Relaxed structures: Nb3B4

The amount of Cr in strained Nb3B4 was varied, by putting it in place of one Nb atom (12-fold site) in cells of 35 and 14 atoms. In each cell the atoms and the lattice normal to the strained plane relaxed.

Nb3B4 (Immm), under -2% of biaxial strain in the (001) plane, relaxed in PBE (GPAW):
{"group": "Immm", "cell": {"a": 3.085, "b": 3.241, "c": 14.26}, "sites": [["B", "4i", 0, 0, 0.4356], ["B", "4j", 0, 0.5, 0.1313], ["Nb", "2a", 0, 0, 0], ["Nb", "4j", 0, 0.5, 0.3149]]}

Nb3B4 (Immm), under -2% of biaxial strain in the (001) plane, relaxed in r2SCAN (GPAW):
{"group": "Immm", "cell": {"a": 3.085, "b": 3.241, "c": 14.239}, "sites": [["B", "4i", 0, 0, 0.4357], ["B", "4j", 0, 0.5, 0.1313], ["Nb", "2a", 0, 0, 0], ["Nb", "4j", 0, 0.5, 0.3149]]}

Cr substituting for Nb (12-fold site) in Nb3B4 (Immm), under -2% of biaxial strain in the (001) plane, 6.67% Cr, spin-polarized, relaxed in PBE (GPAW):
{"group": "C2/m", "cell": {"a": 9.807, "b": 14.178, "c": 6.97, "beta": 132.99}, "sites": [["B", "4g", 0, 0.4357, 0], ["B", "4h", 0, 0.1307, 0.5], ["B", "8j", 0.0981, 0.0632, 0.3943], ["B", "8j", 0.1007, 0.3685, 0.9003], ["B", "8j", 0.1979, 0.1302, 0.2969], ["B", "8j", 0.2047, 0.4366, 0.8034], ["Cr", "2a", 0, 0, 0], ["Nb", "4h", 0, 0.3153, 0.5], ["Nb", "4i", 0.097, 0.5, 0.3965], ["Nb", "4i", 0.1999, 0, 0.8005], ["Nb", "8j", 0.0997, 0.1848, 0.9007], ["Nb", "8j", 0.2008, 0.3153, 0.3015]]}

Cr substituting for Nb (12-fold site) in Nb3B4 (Immm), under -2% of biaxial strain in the (001) plane, 16.7% Cr, spin-polarized, relaxed in PBE (GPAW):
{"group": "C2/m", "cell": {"a": 4.475, "b": 14.046, "c": 4.475, "beta": 92.82}, "sites": [["B", "4g", 0, 0.4373, 0], ["B", "4h", 0, 0.0626, 0.5], ["B", "8j", 0.2477, 0.13, 0.7525], ["Cr", "2a", 0, 0, 0], ["Nb", "2d", 0, 0.5, 0.5], ["Nb", "8j", 0.2496, 0.1843, 0.251]]}

Cr substituting for Nb (12-fold site) in Nb3B4 (Immm), under -2% of biaxial strain in the (001) plane, 16.7% Cr, spin-polarized, relaxed in r2SCAN (GPAW) (doubtful):
{"group": "C2/m", "cell": {"a": 4.475, "b": 14.053, "c": 4.475, "beta": 92.82}, "sites": [["B", "4g", 0, 0.4375, 0], ["B", "4h", 0, 0.0623, 0.5], ["B", "8j", 0.2479, 0.1303, 0.7523], ["Cr", "2a", 0, 0, 0], ["Nb", "2d", 0, 0.5, 0.5], ["Nb", "8j", 0.2498, 0.1846, 0.2511]]}
